Relaxed structures: Cd3ZnSeTe3

In Cd3ZnSeTe3, one Cd atom in 12 (next to 1 Se and 3 Te) was replaced by Al, Ga or Sb. All runs used one cell of 32 atoms, in which the atoms and the lattice relaxed.

Al substituting for Cd (next to 1 Se and 3 Te) in Cd3ZnSeTe3 (Pmm2), 1 in 12, relaxed in r2SCAN:
32
Lattice="-8.9314 -0.0047 -6.3424 8.9314 -0.0047 -6.3424 0 -8.9809 -6.349" pbc="T T T"
Cd -2.227 -6.733 -15.801
Te 2.233 -8.955 -14.123
Cd -0.019 -4.465 -12.868
Zn -0.022 -0.052 -12.651
Zn 0.047 -8.962 -12.611
Zn 4.419 -8.962 -12.611
Te -4.469 -6.816 -11.2
Te 0.005 -6.757 -11.182
Te 4.461 -6.757 -11.182
Te -0.023 -2.215 -11.156
Cd -6.699 -6.681 -9.496
Cd -2.239 -6.728 -9.458
Cd 2.233 -6.712 -9.467
Al -6.699 -2.293 -9.456
Cd -2.245 -2.282 -9.419
Cd 2.233 -2.273 -9.45
Cd 6.71 -2.282 -9.419
Se -6.699 -4.322 -8.109
Se -2.21 -4.505 -7.977
Se 2.233 -4.501 -7.981
Se 6.675 -4.505 -7.977
Te -6.699 -0.135 -7.856
Te -2.195 -0.02 -7.734
Te 6.66 -0.02 -7.734
Cd -4.447 -4.46 -6.526
Cd 0.021 -4.502 -6.486
Cd 4.445 -4.502 -6.486
Zn -4.443 -0.047 -6.309
Te 0.003 -6.811 -4.858
Te -4.443 -2.211 -4.814
Te 0.118 -2.199 -4.726
Te 4.347 -2.199 -4.726

Al substituting for Cd (next to 1 Se and 3 Te) in Cd3ZnSeTe3 (Pmm2), 1 in 12, relaxed in PBEsol:
32
Lattice="-8.8477 -0.0053 -6.2847 8.8477 -0.0053 -6.2847 0 -8.9018 -6.2921" pbc="T T T"
Cd -2.207 -6.673 -15.658
Te 2.212 -8.879 -14.002
Cd -0.021 -4.425 -12.745
Zn 0.044 -8.885 -12.501
Zn 4.38 -8.885 -12.501
Zn -0.019 -0.049 -12.536
Te -4.426 -6.753 -11.094
Te 0.003 -6.697 -11.081
Te 4.42 -6.697 -11.081
Te -0.022 -2.197 -11.053
Cd -2.217 -6.667 -9.373
Cd 2.212 -6.654 -9.385
Cd -6.636 -6.623 -9.409
Al -6.636 -2.276 -9.369
Cd 2.212 -2.256 -9.366
Cd -2.225 -2.261 -9.335
Cd 6.649 -2.261 -9.335
Se -6.636 -4.306 -8.016
Se -2.19 -4.465 -7.905
Se 2.212 -4.463 -7.91
Se 6.614 -4.465 -7.905
Te -6.636 -0.119 -7.777
Te -2.177 -0.018 -7.67
Te 6.601 -0.018 -7.67
Cd -4.403 -4.42 -6.46
Cd 0.021 -4.464 -6.425
Cd 4.403 -4.464 -6.425
Zn -4.405 -0.043 -6.251
Te 0.002 -6.747 -4.81
Te -4.402 -2.192 -4.768
Te 0.104 -2.184 -4.696
Te 4.32 -2.184 -4.696

Ga substituting for Cd (next to 1 Se and 3 Te) in Cd3ZnSeTe3 (Pmm2), 1 in 12, spin-polarized, relaxed in r2SCAN:
32
Lattice="-8.9237 -0.0019 -6.3597 8.9237 -0.0019 -6.3597 0 -8.978 -6.3624" pbc="T T T"
Cd -2.229 -6.715 -15.837
Cd 2.231 -6.713 -15.847
Cd 0 -4.489 -12.889
Zn 0.016 -8.979 -12.658
Zn 4.446 -8.979 -12.658
Zn -0.007 -0.011 -12.666
Te -4.463 -6.782 -11.209
Te 0.001 -6.774 -11.207
Te 4.461 -6.774 -11.207
Te -0.016 -2.209 -11.202
Cd -2.233 -6.713 -9.477
Cd 2.231 -6.697 -9.487
Cd -2.253 -2.276 -9.478
Cd 2.231 -2.273 -9.49
Cd 6.715 -2.276 -9.478
Ga -6.693 -2.279 -9.447
Se -6.693 -4.441 -8.053
Se -2.226 -4.49 -8.001
Se 2.231 -4.485 -8.004
Se 6.688 -4.49 -8.001
Te -6.693 -0.012 -7.794
Te -2.221 -0.012 -7.771
Te 2.231 -0.004 -7.782
Te 6.682 -0.012 -7.771
Cd -4.462 -4.487 -6.529
Cd 0.007 -4.49 -6.517
Cd 4.455 -4.49 -6.517
Zn -4.455 -0.009 -6.307
Te 0.001 -6.78 -4.849
Te -4.446 -2.207 -4.842
Te 0.071 -2.204 -4.804
Te 4.39 -2.204 -4.804

Ga substituting for Cd (next to 1 Se and 3 Te) in Cd3ZnSeTe3 (Pmm2), 1 in 12, spin-polarized, relaxed in PBEsol:
32
Lattice="-8.8775 -0.0071 -6.2903 8.8775 -0.0071 -6.2903 0 -8.8697 -6.3003" pbc="T T T"
Cd -2.212 -6.645 -15.679
Cd 2.219 -6.621 -15.691
Te 2.219 -8.867 -14
Cd -0.002 -4.431 -12.763
Zn 0.028 -8.866 -12.526
Zn 4.411 -8.866 -12.526
Zn -0.014 -0.038 -12.541
Te -4.445 -6.719 -11.091
Te 0.002 -6.688 -11.081
Te 4.437 -6.688 -11.081
Te -0.021 -2.195 -11.065
Cd -2.226 -6.638 -9.389
Cd 2.219 -6.629 -9.396
Cd -2.238 -2.253 -9.363
Cd 6.677 -2.253 -9.363
Ga -6.658 -2.242 -9.382
Cd 2.219 -2.247 -9.39
Se -6.658 -4.34 -7.991
Se -2.209 -4.446 -7.907
Se 2.219 -4.443 -7.916
Se 6.648 -4.446 -7.907
Te -6.658 -0.064 -7.732
Te -2.198 -0.018 -7.677
Te 6.636 -0.018 -7.677
Cd -4.437 -4.424 -6.473
Cd 0.015 -4.446 -6.451
Cd 4.424 -4.446 -6.451
Zn -4.424 -0.031 -6.251
Te 0.007 -6.712 -4.8
Te -4.418 -2.188 -4.775
Te 0.075 -2.183 -4.731
Te 4.364 -2.183 -4.731

Sb substituting for Cd (next to 1 Se and 3 Te) in Cd3ZnSeTe3 (Pmm2), 1 in 12, spin-polarized, relaxed in r2SCAN:
32
Lattice="-8.9046 0.0221 -6.4739 8.9046 0.0221 -6.4739 0 -8.9459 -6.4423" pbc="T T T"
Zn -0.062 -8.845 -19.27
Cd 2.226 -6.689 -16.169
Cd -2.219 -6.646 -16.072
Se 2.226 -4.752 -14.282
Te -6.678 -8.729 -14.197
Cd -0.13 -4.469 -12.988
Zn -4.391 -8.867 -12.796
Te -0.048 -6.794 -11.379
Te 4.5 -6.794 -11.379
Te -4.423 -6.639 -11.382
Te -0.032 -2.129 -11.39
Cd 2.226 -6.673 -9.733
Cd 2.226 -2.255 -9.679
Cd -2.351 -2.22 -9.739
Cd -2.233 -6.668 -9.598
Sb -6.678 -2.378 -9.146
Se 2.226 -4.483 -8.208
Se -2.241 -4.416 -8.181
Se 6.694 -4.416 -8.181
Te -2.259 0.019 -7.96
Te 2.226 0.024 -7.987
Te 6.712 0.019 -7.96
Cd -0.002 -4.42 -6.706
Cd 4.454 -4.42 -6.706
Cd -4.323 -4.491 -6.514
Zn -0.016 0.008 -6.517
Zn 4.468 0.008 -6.517
Te 0.085 -2.155 -5.038
Te 4.367 -2.155 -5.038
Te -0.029 -6.661 -4.909
Te -4.421 -2.151 -4.916
Cd -2.102 -2.243 -3.265

Sb substituting for Cd (next to 1 Se and 3 Te) in Cd3ZnSeTe3 (Pmm2), 1 in 12, spin-polarized, relaxed in PBEsol:
32
Lattice="-8.8307 0.0176 -6.39 8.8307 0.0176 -6.39 0 -8.9064 -6.3648" pbc="T T T"
Zn -0.059 -8.828 -19.039
Cd 2.208 -6.685 -15.97
Cd -2.203 -6.62 -15.86
Se 2.208 -4.732 -14.152
Te -6.623 -8.68 -14.043
Zn -0.002 -8.879 -12.783
Zn 4.418 -8.879 -12.783
Cd -0.108 -4.45 -12.843
Zn -4.356 -8.846 -12.649
Te -0.027 -2.136 -11.252
Te -0.044 -6.748 -11.235
Te 4.459 -6.748 -11.235
Te -4.383 -6.637 -11.24
Cd 2.208 -6.62 -9.603
Cd 2.208 -2.251 -9.555
Cd -2.294 -2.222 -9.587
Cd -2.212 -6.638 -9.47
Sb -6.623 -2.345 -9.126
Se 2.208 -4.452 -8.089
Se -2.21 -4.404 -8.064
Se 6.625 -4.404 -8.064
Te -2.225 0.011 -7.852
Te 2.208 0.008 -7.879
Te 6.64 0.011 -7.852
Cd 0.007 -4.427 -6.599
Cd 4.408 -4.427 -6.599
Cd -4.308 -4.468 -6.453
Te -4.389 -2.154 -4.862
Te 0.069 -2.149 -4.948
Te 4.346 -2.149 -4.948
Te -0.032 -6.654 -4.85
Cd -2.121 -2.24 -3.197
